Relaxed structures: TaW2Mo

In TaW2Mo, every Mo atom was replaced by Ti or Cr. Each began in the structure of TaW2Mo, and the atoms and the lattice relaxed within its symmetry.

TaW2Mo (Imm2), relaxed in LDA (VASP):
{"group": "Imm2", "cell": {"a": 3.158, "b": 4.476, "c": 8.935}, "sites": [["Mo", "2b", 0, 0.5, 0.2484], ["Ta", "2a", 0, 0, 0.9999], ["W", "2a", 0, 0, 0.5015], ["W", "2b", 0, 0.5, 0.7538]]}

TaW2Mo (Imm2), relaxed in optPBE-vdW (VASP):
{"group": "Imm2", "cell": {"a": 3.213, "b": 4.552, "c": 9.083}, "sites": [["Mo", "2b", 0, 0.5, 0.248], ["Ta", "2a", 0, 0, 0.9999], ["W", "2a", 0, 0, 0.5014], ["W", "2b", 0, 0.5, 0.7542]]}

TaW2Mo (Imm2), relaxed in HSEsol (our DFT code):
{"group": "Imm2", "cell": {"a": 3.164, "b": 4.478, "c": 8.952}, "sites": [["Mo", "2b", 0, 0.5, 0.2477], ["Ta", "2a", 0, 0, 0.9995], ["W", "2a", 0, 0, 0.5018], ["W", "2b", 0, 0.5, 0.7546]]}

TaW2Mo (Imm2), relaxed in HSE06 (our DFT code):
{"group": "Imm2", "cell": {"a": 3.184, "b": 4.504, "c": 9.009}, "sites": [["Mo", "2b", 0, 0.5, 0.2476], ["Ta", "2a", 0, 0, 0.9994], ["W", "2a", 0, 0, 0.5018], ["W", "2b", 0, 0.5, 0.7547]]}

TaW2Mo (Imm2), relaxed in AM05 (SIESTA):
{"group": "Imm2", "cell": {"a": 3.173, "b": 4.492, "c": 8.973}, "sites": [["Mo", "2b", 0, 0.5, 0.2483], ["Ta", "2a", 0, 0, 0.9998], ["W", "2a", 0, 0, 0.5016], ["W", "2b", 0, 0.5, 0.7539]]}

TaW2Ti (Imm2), relaxed in LDA (VASP):
{"group": "Imm2", "cell": {"a": 3.145, "b": 4.476, "c": 9.004}, "sites": [["Ta", "2a", 0, 0, 0.0068], ["Ti", "2b", 0, 0.5, 0.2453], ["W", "2a", 0, 0, 0.4944], ["W", "2b", 0, 0.5, 0.7571]]}

TaW2Ti (Imm2), relaxed in optPBE-vdW (VASP):
{"group": "Imm2", "cell": {"a": 3.208, "b": 4.559, "c": 9.176}, "sites": [["Ta", "2a", 0, 0, 0.0076], ["Ti", "2b", 0, 0.5, 0.2447], ["W", "2a", 0, 0, 0.4934], ["W", "2b", 0, 0.5, 0.7578]]}

TaW2Ti (Imm2), relaxed in HSEsol (our DFT code):
{"group": "Imm2", "cell": {"a": 3.166, "b": 4.499, "c": 9.051}, "sites": [["Ta", "2a", 0, 0, 0.0088], ["Ti", "2b", 0, 0.5, 0.2436], ["W", "2a", 0, 0, 0.4922], ["W", "2b", 0, 0.5, 0.759]]}

TaW2Ti (Imm2), relaxed in HSE06 (our DFT code):
{"group": "Imm2", "cell": {"a": 3.187, "b": 4.535, "c": 9.108}, "sites": [["Ta", "2a", 0, 0, 0.009], ["Ti", "2b", 0, 0.5, 0.2435], ["W", "2a", 0, 0, 0.4918], ["W", "2b", 0, 0.5, 0.7593]]}

TaW2Ti (Imm2), relaxed in AM05 (SIESTA):
{"group": "Imm2", "cell": {"a": 3.167, "b": 4.504, "c": 9.052}, "sites": [["Ta", "2a", 0, 0, 0.0072], ["Ti", "2b", 0, 0.5, 0.2454], ["W", "2a", 0, 0, 0.4939], ["W", "2b", 0, 0.5, 0.7571]]}

TaW2Cr (Imm2), relaxed in PBEsol (our DFT code):
{"group": "Imm2", "cell": {"a": 3.117, "b": 4.428, "c": 8.737}, "sites": [["Cr", "2b", 0, 0.5, 0.2477], ["Ta", "2a", 0, 0, 0.9965], ["W", "2a", 0, 0, 0.5052], ["W", "2b", 0, 0.5, 0.7542]]}

TaW2Cr (Imm2), relaxed in LDA (VASP):
{"group": "Imm2", "cell": {"a": 3.1, "b": 4.407, "c": 8.684}, "sites": [["Cr", "2b", 0, 0.5, 0.248], ["Ta", "2a", 0, 0, 0.9962], ["W", "2a", 0, 0, 0.5055], ["W", "2b", 0, 0.5, 0.7539]]}

TaW2Cr (Imm2), relaxed in optPBE-vdW (VASP):
{"group": "Imm2", "cell": {"a": 3.156, "b": 4.485, "c": 8.841}, "sites": [["Cr", "2b", 0, 0.5, 0.2476], ["Ta", "2a", 0, 0, 0.9962], ["W", "2a", 0, 0, 0.5054], ["W", "2b", 0, 0.5, 0.7544]]}

TaW2Cr (Imm2), relaxed in HSEsol (our DFT code):
{"group": "Imm2", "cell": {"a": 3.111, "b": 4.411, "c": 8.704}, "sites": [["Cr", "2b", 0, 0.5, 0.2475], ["Ta", "2a", 0, 0, 0.9946], ["W", "2a", 0, 0, 0.5069], ["W", "2b", 0, 0.5, 0.7547]]}

TaW2Cr (Imm2), relaxed in HSE06 (our DFT code):
{"group": "Imm2", "cell": {"a": 3.133, "b": 4.441, "c": 8.76}, "sites": [["Cr", "2b", 0, 0.5, 0.2472], ["Ta", "2a", 0, 0, 0.9945], ["W", "2a", 0, 0, 0.5069], ["W", "2b", 0, 0.5, 0.7549]]}

TaW2Cr (Imm2), relaxed in AM05 (SIESTA):
{"group": "Imm2", "cell": {"a": 3.115, "b": 4.424, "c": 8.734}, "sites": [["Cr", "2b", 0, 0.5, 0.2479], ["Ta", "2a", 0, 0, 0.9964], ["W", "2a", 0, 0, 0.5053], ["W", "2b", 0, 0.5, 0.754]]}

TaW2Ti (Imm2), held on the lattice of TaW2Mo, relaxed in r2SCAN (our DFT code):
{"group": "Imm2", "cell": {"a": 3.193, "b": 4.519, "c": 9.021}, "sites": [["Ta", "2a", 0, 0, 0.0078], ["Ti", "2b", 0, 0.5, 0.2446], ["W", "2a", 0, 0, 0.493], ["W", "2b", 0, 0.5, 0.7581]]}

TaW2Ti (Imm2), held on the lattice of TaW2Mo, relaxed in PBEsol (our DFT code):
{"group": "Imm2", "cell": {"a": 3.173, "b": 4.496, "c": 8.972}, "sites": [["Ta", "2a", 0, 0, 0.007], ["Ti", "2b", 0, 0.5, 0.2451], ["W", "2a", 0, 0, 0.4941], ["W", "2b", 0, 0.5, 0.7573]]}

TaW2Ti (Imm2), held on the lattice of TaW2Mo, relaxed in LDA (VASP):
{"group": "Imm2", "cell": {"a": 3.158, "b": 4.476, "c": 8.935}, "sites": [["Ta", "2a", 0, 0, 0.0067], ["Ti", "2b", 0, 0.5, 0.2453], ["W", "2a", 0, 0, 0.4947], ["W", "2b", 0, 0.5, 0.757]]}

TaW2Ti (Imm2), held on the lattice of TaW2Mo, relaxed in optPBE-vdW (VASP):
{"group": "Imm2", "cell": {"a": 3.213, "b": 4.552, "c": 9.083}, "sites": [["Ta", "2a", 0, 0, 0.0072], ["Ti", "2b", 0, 0.5, 0.2449], ["W", "2a", 0, 0, 0.4939], ["W", "2b", 0, 0.5, 0.7576]]}

TaW2Ti (Imm2), held on the lattice of TaW2Mo, relaxed in HSEsol (our DFT code):
{"group": "Imm2", "cell": {"a": 3.164, "b": 4.478, "c": 8.951}, "sites": [["Ta", "2a", 0, 0, 0.0083], ["Ti", "2b", 0, 0.5, 0.2438], ["W", "2a", 0, 0, 0.4929], ["W", "2b", 0, 0.5, 0.7586]]}

TaW2Ti (Imm2), held on the lattice of TaW2Mo, relaxed in HSE06 (our DFT code):
{"group": "Imm2", "cell": {"a": 3.184, "b": 4.504, "c": 9.008}, "sites": [["Ta", "2a", 0, 0, 0.0085], ["Ti", "2b", 0, 0.5, 0.2437], ["W", "2a", 0, 0, 0.4925], ["W", "2b", 0, 0.5, 0.7589]]}

TaW2Ti (Imm2), held on the lattice of TaW2Mo, relaxed in AM05 (SIESTA):
{"group": "Imm2", "cell": {"a": 3.173, "b": 4.492, "c": 8.972}, "sites": [["Ta", "2a", 0, 0, 0.0068], ["Ti", "2b", 0, 0.5, 0.2455], ["W", "2a", 0, 0, 0.4943], ["W", "2b", 0, 0.5, 0.757]]}
